Relaxed structures: Ti2VMoC4

In Ti2VMoC4, every V atom was replaced by Si, Zr, Hf or W. Each began in the structure of Ti2VMoC4, and the atoms and the lattice relaxed within its symmetry.

Ti2VMoC4 (C2/m), relaxed in PBEsol:
{"group": "C2/m", "cell": {"a": 10.033, "b": 3.0, "c": 5.194, "beta": 99.96}, "sites": [["C", "4i", 0.122, 0.5, 0.88], ["C", "4i", 0.1248, 0, 0.3688], ["Mo", "2d", 0, 0.5, 0.5], ["Ti", "4i", 0.25, 0, 0.7521], ["V", "2a", 0, 0, 0]]}

Ti2VMoC4 (C2/m), relaxed in r2SCAN+D3(BJ):
{"group": "C2/m", "cell": {"a": 10.063, "b": 3.01, "c": 5.212, "beta": 99.97}, "sites": [["C", "4i", 0.122, 0.5, 0.8799], ["C", "4i", 0.1248, 0, 0.3689], ["Mo", "2d", 0, 0.5, 0.5], ["Ti", "4i", 0.2496, 0.5, 0.2477], ["V", "2a", 0, 0, 0]]}

Ti2VMoC4 (C2/m), relaxed in HSE06:
{"group": "C2/m", "cell": {"a": 10.036, "b": 3.001, "c": 5.191, "beta": 99.91}, "sites": [["C", "4i", 0.1217, 0.5, 0.8803], ["C", "4i", 0.1247, 0, 0.3683], ["Mo", "2d", 0, 0.5, 0.5], ["Ti", "4i", 0.2497, 0.5, 0.2478], ["V", "2a", 0, 0, 0]]}

Ti2SiMoC4 (C2/m), relaxed in PBEsol:
{"group": "C2/m", "cell": {"a": 9.861, "b": 2.974, "c": 5.309, "beta": 99.77}, "sites": [["C", "4i", 0.1141, 0.5, 0.8855], ["C", "4i", 0.1248, 0, 0.3662], ["Mo", "2d", 0, 0.5, 0.5], ["Si", "2a", 0, 0, 0], ["Ti", "4i", 0.2484, 0, 0.748]]}

Ti2SiMoC4 (C2/m), relaxed in r2SCAN+D3(BJ):
{"group": "C2/m", "cell": {"a": 9.884, "b": 2.978, "c": 5.315, "beta": 99.65}, "sites": [["C", "4i", 0.1135, 0.5, 0.8864], ["C", "4i", 0.1249, 0, 0.3661], ["Mo", "2d", 0, 0.5, 0.5], ["Si", "2a", 0, 0, 0], ["Ti", "4i", 0.2489, 0, 0.7485]]}

Ti2SiMoC4 (C2/m), relaxed in HSE06:
{"group": "C2/m", "cell": {"a": 9.873, "b": 2.97, "c": 5.305, "beta": 99.67}, "sites": [["C", "4i", 0.1138, 0.5, 0.8856], ["C", "4i", 0.1253, 0, 0.3677], ["Mo", "2d", 0, 0.5, 0.5], ["Si", "2a", 0, 0, 0], ["Ti", "4i", 0.2495, 0, 0.7485]]}

Ti2ZrMoC4 (C2/m), relaxed in PBEsol:
{"group": "C2/m", "cell": {"a": 10.279, "b": 3.109, "c": 5.387, "beta": 100.17}, "sites": [["C", "4i", 0.128, 0, 0.3852], ["C", "4i", 0.1309, 0.5, 0.8668], ["Mo", "2d", 0, 0.5, 0.5], ["Ti", "4i", 0.2479, 0.5, 0.2532], ["Zr", "2a", 0, 0, 0]]}

Ti2ZrMoC4 (C2/m), relaxed in r2SCAN+D3(BJ):
{"group": "C2/m", "cell": {"a": 10.324, "b": 3.121, "c": 5.407, "beta": 100.17}, "sites": [["C", "4i", 0.1281, 0, 0.3851], ["C", "4i", 0.1307, 0.5, 0.8669], ["Mo", "2d", 0, 0.5, 0.5], ["Ti", "4i", 0.2482, 0.5, 0.2535], ["Zr", "2a", 0, 0, 0]]}

Ti2ZrMoC4 (C2/m), relaxed in HSE06:
{"group": "C2/m", "cell": {"a": 10.307, "b": 3.11, "c": 5.396, "beta": 100.18}, "sites": [["C", "4i", 0.128, 0, 0.3856], ["C", "4i", 0.1309, 0.5, 0.8669], ["Mo", "2d", 0, 0.5, 0.5], ["Ti", "4i", 0.2481, 0.5, 0.2532], ["Zr", "2a", 0, 0, 0]]}

Ti2HfMoC4 (C2/m), relaxed in PBEsol:
{"group": "C2/m", "cell": {"a": 10.249, "b": 3.098, "c": 5.364, "beta": 100.16}, "sites": [["C", "4i", 0.1278, 0, 0.383], ["C", "4i", 0.1296, 0.5, 0.8689], ["Hf", "2a", 0, 0, 0], ["Mo", "2d", 0, 0.5, 0.5], ["Ti", "4i", 0.248, 0.5, 0.2525]]}

Ti2HfMoC4 (C2/m), relaxed in r2SCAN+D3(BJ):
{"group": "C2/m", "cell": {"a": 10.29, "b": 3.109, "c": 5.381, "beta": 100.16}, "sites": [["C", "4i", 0.1278, 0, 0.3825], ["C", "4i", 0.1293, 0.5, 0.8693], ["Hf", "2a", 0, 0, 0], ["Mo", "2d", 0, 0.5, 0.5], ["Ti", "4i", 0.2482, 0.5, 0.2527]]}

Ti2HfMoC4 (C2/m), relaxed in HSE06:
{"group": "C2/m", "cell": {"a": 10.283, "b": 3.101, "c": 5.378, "beta": 100.18}, "sites": [["C", "4i", 0.1278, 0, 0.3838], ["C", "4i", 0.13, 0.5, 0.8685], ["Hf", "2a", 0, 0, 0], ["Mo", "2d", 0, 0.5, 0.5], ["Ti", "4i", 0.2482, 0.5, 0.2527]]}

Ti2WMoC4 (C2/m), relaxed in PBEsol:
{"group": "C2/m", "cell": {"a": 10.149, "b": 3.037, "c": 5.262, "beta": 99.94}, "sites": [["C", "4i", 0.1262, 0.5, 0.8775], ["C", "4i", 0.1267, 0, 0.3734], ["Mo", "2d", 0, 0.5, 0.5], ["Ti", "4i", 0.2483, 0, 0.7487], ["W", "2a", 0, 0, 0]]}

Ti2WMoC4 (C2/m), relaxed in r2SCAN+D3(BJ):
{"group": "C2/m", "cell": {"a": 10.183, "b": 3.044, "c": 5.276, "beta": 99.93}, "sites": [["C", "4i", 0.1259, 0.5, 0.878], ["C", "4i", 0.1267, 0, 0.3729], ["Mo", "2d", 0, 0.5, 0.5], ["Ti", "4i", 0.2481, 0, 0.7485], ["W", "2a", 0, 0, 0]]}

Ti2WMoC4 (C2/m), relaxed in HSE06:
{"group": "C2/m", "cell": {"a": 10.172, "b": 3.035, "c": 5.26, "beta": 99.93}, "sites": [["C", "4i", 0.1264, 0.5, 0.8778], ["C", "4i", 0.127, 0, 0.3734], ["Mo", "2d", 0, 0.5, 0.5], ["Ti", "4i", 0.2482, 0, 0.7483], ["W", "2a", 0, 0, 0]]}

Ti2HfMoC4 (C2/m), held on the lattice of Ti2VMoC4, relaxed in r2SCAN:
{"group": "C2/m", "cell": {"a": 10.103, "b": 3.022, "c": 5.233, "beta": 99.99}, "sites": [["C", "4i", 0.1284, 0, 0.3825], ["C", "4i", 0.1303, 0.5, 0.8699], ["Hf", "2a", 0, 0, 0], ["Mo", "2d", 0, 0.5, 0.5], ["Ti", "4i", 0.2477, 0.5, 0.2518]]}

Ti2HfMoC4 (C2/m), held on the lattice of Ti2VMoC4, relaxed in PBEsol:
{"group": "C2/m", "cell": {"a": 10.033, "b": 3.0, "c": 5.194, "beta": 99.96}, "sites": [["C", "4i", 0.1286, 0, 0.3829], ["C", "4i", 0.1307, 0.5, 0.8697], ["Hf", "2a", 0, 0, 0], ["Mo", "2d", 0, 0.5, 0.5], ["Ti", "4i", 0.2475, 0.5, 0.2515]]}

Ti2HfMoC4 (C2/m), held on the lattice of Ti2VMoC4, relaxed in r2SCAN+D3(BJ):
{"group": "C2/m", "cell": {"a": 10.063, "b": 3.01, "c": 5.211, "beta": 99.96}, "sites": [["C", "4i", 0.1285, 0, 0.3825], ["C", "4i", 0.1304, 0.5, 0.87], ["Hf", "2a", 0, 0, 0], ["Mo", "2d", 0, 0.5, 0.5], ["Ti", "4i", 0.2477, 0.5, 0.2517]]}

Ti2HfMoC4 (C2/m), held on the lattice of Ti2VMoC4, relaxed in HSE06:
{"group": "C2/m", "cell": {"a": 10.036, "b": 3.002, "c": 5.191, "beta": 99.9}, "sites": [["C", "4i", 0.1286, 0, 0.3836], ["C", "4i", 0.1311, 0.5, 0.8694], ["Hf", "2a", 0, 0, 0], ["Mo", "2d", 0, 0.5, 0.5], ["Ti", "4i", 0.2474, 0.5, 0.2515]]}
